Computed properties of YZrCu (P4/nmm)

YZrCu was modelled from YScCu (P4/nmm) by replacing Sc by Zr.

Our DFT code relaxed the cell in r2SCAN, with our DFT code's soft PAW datasets, plane waves to 500 eV, Gaussian smearing of 0.1 eV. A copy was also relaxed with the hybrid HSE06 (our DFT code), PBEsol (our DFT code) and the machine-learned potential MACE-MPA-0.

Computing times, on virtual CPUs of a shared AMD EPYC server
Method | k-points | One run
r2SCAN (our DFT code) | 8×8×6 | 56 s on 1 CPU
r2SCAN (VASP) | 8×8×6 | not given
PBEsol (our DFT code) | 8×8×6 | 33 s on 1 CPU
rMS-RPBEl (VASP) | 8×8×6 | not given
r2SCAN+D3(BJ) (our DFT code) | 8×8×6 | 38 s on 1 CPU
HSE06 (our DFT code) | 8×8×6 | 48 s on 8 CPUs
MACE-MPA-0 | n/a | under 1 s on 1 CPU
One run is the wall time to compute the 6-atom cell from scratch, at fixed geometry with those k-points, plus any analysis of its bands, orbitals and charges, which differs between methods.

HSE06 tends to make a metal's bands too wide and its moments too large, so a GGA is often nearer to measurement. The density of states is a broadened average over interpolated bands, and can be 20% or more from the value at the Fermi level itself.

Formation energy (eV/atom): r2SCAN gives −0.122, HSE06 gives −0.091, PBEsol gives −0.102, MACE-MPA-0 gives −0.087
Volume per atom (Å³): r2SCAN gives 22.62, HSE06 gives 22.85, PBEsol gives 21.74, MACE-MPA-0 gives 22.81
Bulk modulus (GPa): PBEsol gives 79, MACE-MPA-0 gives 72
Density of states at E_F (states/eV per atom): r2SCAN gives 0.69, HSE06 gives 0.53, PBEsol gives 0.81
Shear modulus (GPa): PBEsol gives 27, MACE-MPA-0 gives 19
Debye temperature from elasticity (K): PBEsol gives 251, MACE-MPA-0 gives 214
Highest phonon at Γ (cm⁻¹): PBEsol gives 215, MACE-MPA-0 gives 177

It has no band gap in r2SCAN, and the states at the Fermi level are mainly Zr d and Y d. It has none in HSE06 either.

At 0 K, PBEsol finds no imaginary vibration at the zone centre.

{"space_group": "P4/nmm (No. 129, origin choice 1)", "abc_angstrom": [4.491, 4.491, 6.729], "angles": [90, 90, 90], "sites": [["Zr", "2a", 0, 0, 0], ["Cu", "2c", 0, 0.5, 0.2252], ["Y", "2c", 0.5, 0, 0.3743]]}